Relaxed structures: Ti2O3

In Ti2O3, one Ti atom in 16 was replaced by Mg, Fe or In. All runs used one cell of 40 atoms, in which the atoms and the lattice relaxed.

Mg substituting for Ti in Ti2O3 (R-3c), 1 in 16, relaxed in r2SCAN:
{"group": "R3", "cell": {"a": 10.166, "c": 13.79}, "sites": [["Mg", "3a", 0, 0, 0.6442], ["O", "9b", 0.0011, 0.6578, 0.2505], ["O", "9b", 0.0034, 0.847, 0.7505], ["O", "9b", 0.0092, 0.8335, 0.0836], ["O", "9b", 0.0099, 0.334, 0.0837], ["O", "9b", 0.0106, 0.1831, 0.5823], ["O", "9b", 0.1572, 0.0004, 0.2502], ["O", "9b", 0.1661, 0.6763, 0.0837], ["O", "9b", 0.1685, 0.4912, 0.5836], ["Ti", "3a", 0, 0, 0.1556], ["Ti", "3a", 0, 0, 0.3449], ["Ti", "3a", 0, 0, 0.8461], ["Ti", "9b", 0.0005, 0.4995, 0.3456], ["Ti", "9b", 0.0006, 0.5002, 0.6557], ["Ti", "9b", 0.1658, 0.3348, 0.1791], ["Ti", "9b", 0.1661, 0.8296, 0.4879]]}

Mg substituting for Ti in Ti2O3 (R-3c), 1 in 16, relaxed in PBEsol:
{"group": "R3", "cell": {"a": 10.081, "c": 13.853}, "sites": [["Mg", "3a", 0, 0, 0.6448], ["O", "9b", 0.0014, 0.6567, 0.2507], ["O", "9b", 0.0043, 0.847, 0.7504], ["O", "9b", 0.0108, 0.8342, 0.0834], ["O", "9b", 0.0113, 0.1845, 0.5827], ["O", "9b", 0.0113, 0.3344, 0.0839], ["O", "9b", 0.156, 0.0003, 0.2503], ["O", "9b", 0.1662, 0.6778, 0.0837], ["O", "9b", 0.1678, 0.4897, 0.5829], ["Ti", "3a", 0, 0, 0.1547], ["Ti", "3a", 0, 0, 0.3462], ["Ti", "3a", 0, 0, 0.846], ["Ti", "9b", 0.0007, 0.5, 0.6545], ["Ti", "9b", 0.1657, 0.8293, 0.4869], ["Ti", "9b", 0.1659, 0.3347, 0.1802], ["Ti", "9b", 0.1662, 0.3345, 0.68]]}

Mg substituting for Ti in Ti2O3 (R-3c), 1 in 16, relaxed in r2SCAN+rVV10:
{"group": "R3", "cell": {"a": 10.145, "c": 13.759}, "sites": [["Mg", "3a", 0, 0, 0.6442], ["O", "9b", 0.0011, 0.6577, 0.2505], ["O", "9b", 0.0033, 0.8469, 0.7503], ["O", "9b", 0.0092, 0.8334, 0.0835], ["O", "9b", 0.0099, 0.334, 0.0838], ["O", "9b", 0.0105, 0.1829, 0.5824], ["O", "9b", 0.1572, 0.0003, 0.2502], ["O", "9b", 0.166, 0.6762, 0.0837], ["O", "9b", 0.1684, 0.4913, 0.5835], ["Ti", "3a", 0, 0, 0.1554], ["Ti", "3a", 0, 0, 0.3452], ["Ti", "3a", 0, 0, 0.8462], ["Ti", "9b", 0.0005, 0.4994, 0.3458], ["Ti", "9b", 0.0006, 0.5002, 0.6554], ["Ti", "9b", 0.166, 0.3348, 0.1793], ["Ti", "9b", 0.1662, 0.8297, 0.4877]]}

Mg substituting for Ti in Ti2O3 (R-3c), 1 in 16, relaxed in HSE06:
{"group": "R3", "cell": {"a": 10.288, "c": 13.457}, "sites": [["Mg", "3a", 0, 0, 0.6403], ["O", "9b", 0.0006, 0.3423, 0.7497], ["O", "9b", 0.0019, 0.6587, 0.251], ["O", "9b", 0.0027, 0.8501, 0.7524], ["O", "9b", 0.0077, 0.832, 0.0838], ["O", "9b", 0.0098, 0.1828, 0.5811], ["O", "9b", 0.158, 0.0008, 0.2501], ["O", "9b", 0.1657, 0.6748, 0.0839], ["O", "9b", 0.1706, 0.0095, 0.9178], ["Ti", "3a", 0, 0, 0.1598], ["Ti", "3a", 0, 0, 0.3403], ["Ti", "3a", 0, 0, 0.8446], ["Ti", "9b", 0.0025, 0.5006, 0.3413], ["Ti", "9b", 0.1656, 0.334, 0.1742], ["Ti", "9b", 0.166, 0.8322, 0.9938], ["Ti", "9b", 0.1667, 0.8296, 0.4926]]}

Fe substituting for Ti in Ti2O3 (R-3c), 1 in 16, spin-polarized, relaxed in r2SCAN:
{"group": "R3", "cell": {"a": 10.177, "c": 13.78}, "sites": [["Fe", "3a", 0, 0, 0.6522], ["O", "9b", 0.0013, 0.8411, 0.753], ["O", "9b", 0.0019, 0.658, 0.2507], ["O", "9b", 0.0084, 0.1816, 0.5827], ["O", "9b", 0.0085, 0.8328, 0.083], ["O", "9b", 0.0101, 0.3337, 0.0829], ["O", "9b", 0.1574, 0.0008, 0.2497], ["O", "9b", 0.1665, 0.6762, 0.0834], ["O", "9b", 0.1682, 0.4911, 0.5829], ["Ti", "3a", 0, 0, 0.155], ["Ti", "3a", 0, 0, 0.3439], ["Ti", "3a", 0, 0, 0.8431], ["Ti", "9b", 0.0007, 0.5009, 0.1554], ["Ti", "9b", 0.0007, 0.5009, 0.6554], ["Ti", "9b", 0.0022, 0.5006, 0.3448], ["Ti", "9b", 0.1661, 0.3339, 0.1782]]}

Fe substituting for Ti in Ti2O3 (R-3c), 1 in 16, spin-polarized, relaxed in PBEsol:
{"group": "R3", "cell": {"a": 10.057, "c": 13.906}, "sites": [["Fe", "3a", 0, 0, 0.6547], ["O", "9b", 0.0024, 0.6565, 0.2507], ["O", "9b", 0.0068, 0.1808, 0.5828], ["O", "9b", 0.0083, 0.8322, 0.0824], ["O", "9b", 0.012, 0.3339, 0.0826], ["O", "9b", 0.1563, 0.0012, 0.249], ["O", "9b", 0.1595, 0.1588, 0.7546], ["O", "9b", 0.1664, 0.6775, 0.0829], ["O", "9b", 0.1677, 0.4888, 0.5831], ["Ti", "3a", 0, 0, 0.1526], ["Ti", "3a", 0, 0, 0.3444], ["Ti", "3a", 0, 0, 0.8452], ["Ti", "9b", 0.0014, 0.5017, 0.6538], ["Ti", "9b", 0.0026, 0.5008, 0.1545], ["Ti", "9b", 0.0072, 0.5029, 0.3458], ["Ti", "9b", 0.1664, 0.3335, 0.1788]]}

Fe substituting for Ti in Ti2O3 (R-3c), 1 in 16, spin-polarized, relaxed in r2SCAN+rVV10:
{"group": "R3", "cell": {"a": 10.155, "c": 13.749}, "sites": [["Fe", "3a", 0, 0, 0.652], ["O", "9b", 0.0011, 0.8409, 0.753], ["O", "9b", 0.0018, 0.658, 0.2506], ["O", "9b", 0.0081, 0.1813, 0.5828], ["O", "9b", 0.0084, 0.8329, 0.083], ["O", "9b", 0.0101, 0.3336, 0.083], ["O", "9b", 0.1575, 0.0008, 0.2496], ["O", "9b", 0.1665, 0.6761, 0.0833], ["O", "9b", 0.1682, 0.4912, 0.5829], ["Ti", "3a", 0, 0, 0.1547], ["Ti", "3a", 0, 0, 0.3441], ["Ti", "3a", 0, 0, 0.8434], ["Ti", "9b", 0.0008, 0.5008, 0.1552], ["Ti", "9b", 0.0008, 0.501, 0.6551], ["Ti", "9b", 0.0024, 0.5007, 0.345], ["Ti", "9b", 0.1662, 0.3339, 0.1784]]}

In substituting for Ti in Ti2O3 (R-3c), 1 in 16, relaxed in r2SCAN:
{"group": "R3", "cell": {"a": 10.24, "c": 13.837}, "sites": [["In", "3a", 0, 0, 0.6404], ["O", "9b", 0.0019, 0.6571, 0.2502], ["O", "9b", 0.0072, 0.8468, 0.7513], ["O", "9b", 0.0093, 0.1903, 0.5813], ["O", "9b", 0.0099, 0.8359, 0.0832], ["O", "9b", 0.0102, 0.334, 0.0838], ["O", "9b", 0.1565, 0.0008, 0.2508], ["O", "9b", 0.1664, 0.676, 0.085], ["O", "9b", 0.1679, 0.4932, 0.5838], ["Ti", "3a", 0, 0, 0.1583], ["Ti", "3a", 0, 0, 0.3457], ["Ti", "3a", 0, 0, 0.8488], ["Ti", "9b", 0.0041, 0.5027, 0.8435], ["Ti", "9b", 0.1661, 0.832, 0.9897], ["Ti", "9b", 0.1671, 0.8279, 0.4878], ["Ti", "9b", 0.169, 0.342, 0.6783]]}

In substituting for Ti in Ti2O3 (R-3c), 1 in 16, relaxed in PBEsol:
{"group": "R3", "cell": {"a": 10.135, "c": 13.947}, "sites": [["In", "3a", 0, 0, 0.6409], ["O", "9b", 0.0028, 0.6556, 0.2507], ["O", "9b", 0.0086, 0.8466, 0.7516], ["O", "9b", 0.0099, 0.192, 0.5815], ["O", "9b", 0.0117, 0.8367, 0.0829], ["O", "9b", 0.0122, 0.3349, 0.0839], ["O", "9b", 0.1553, 0.0009, 0.2513], ["O", "9b", 0.1663, 0.6775, 0.0849], ["O", "9b", 0.1667, 0.4911, 0.5825], ["Ti", "3a", 0, 0, 0.1577], ["Ti", "3a", 0, 0, 0.3473], ["Ti", "3a", 0, 0, 0.8482], ["Ti", "9b", 0.0049, 0.5037, 0.845], ["Ti", "9b", 0.1661, 0.8326, 0.9884], ["Ti", "9b", 0.1667, 0.8281, 0.4864], ["Ti", "9b", 0.1695, 0.3442, 0.6797]]}

In substituting for Ti in Ti2O3 (R-3c), 1 in 16, relaxed in r2SCAN+rVV10:
{"group": "R3", "cell": {"a": 10.217, "c": 13.805}, "sites": [["In", "3a", 0, 0, 0.6401], ["O", "9b", 0.0019, 0.6571, 0.2503], ["O", "9b", 0.0073, 0.8467, 0.7511], ["O", "9b", 0.0092, 0.1904, 0.5815], ["O", "9b", 0.0099, 0.8361, 0.0832], ["O", "9b", 0.0102, 0.3341, 0.0839], ["O", "9b", 0.1565, 0.0008, 0.2509], ["O", "9b", 0.1664, 0.6759, 0.0851], ["O", "9b", 0.1677, 0.4933, 0.5836], ["Ti", "3a", 0, 0, 0.1581], ["Ti", "3a", 0, 0, 0.3461], ["Ti", "3a", 0, 0, 0.8486], ["Ti", "9b", 0.0042, 0.5029, 0.8438], ["Ti", "9b", 0.1661, 0.8321, 0.9895], ["Ti", "9b", 0.1674, 0.828, 0.4875], ["Ti", "9b", 0.169, 0.3421, 0.6786]]}

In substituting for Ti in Ti2O3 (R-3c), 1 in 16, relaxed in HSE06:
{"group": "R3", "cell": {"a": 10.365, "c": 13.485}, "sites": [["In", "3a", 0, 0, 0.6388], ["O", "9b", 0.0005, 0.3432, 0.7495], ["O", "9b", 0.0017, 0.6581, 0.2506], ["O", "9b", 0.0058, 0.8475, 0.7525], ["O", "9b", 0.0092, 0.8349, 0.0835], ["O", "9b", 0.0094, 0.1887, 0.5805], ["O", "9b", 0.1568, 0.0008, 0.2504], ["O", "9b", 0.1666, 0.6756, 0.0849], ["O", "9b", 0.17, 0.4959, 0.5854], ["Ti", "3a", 0, 0, 0.1612], ["Ti", "3a", 0, 0, 0.3411], ["Ti", "3a", 0, 0, 0.8481], ["Ti", "9b", 0.0031, 0.5014, 0.8394], ["Ti", "9b", 0.1661, 0.8313, 0.9935], ["Ti", "9b", 0.1682, 0.8274, 0.4919], ["Ti", "9b", 0.1686, 0.3389, 0.6746]]}
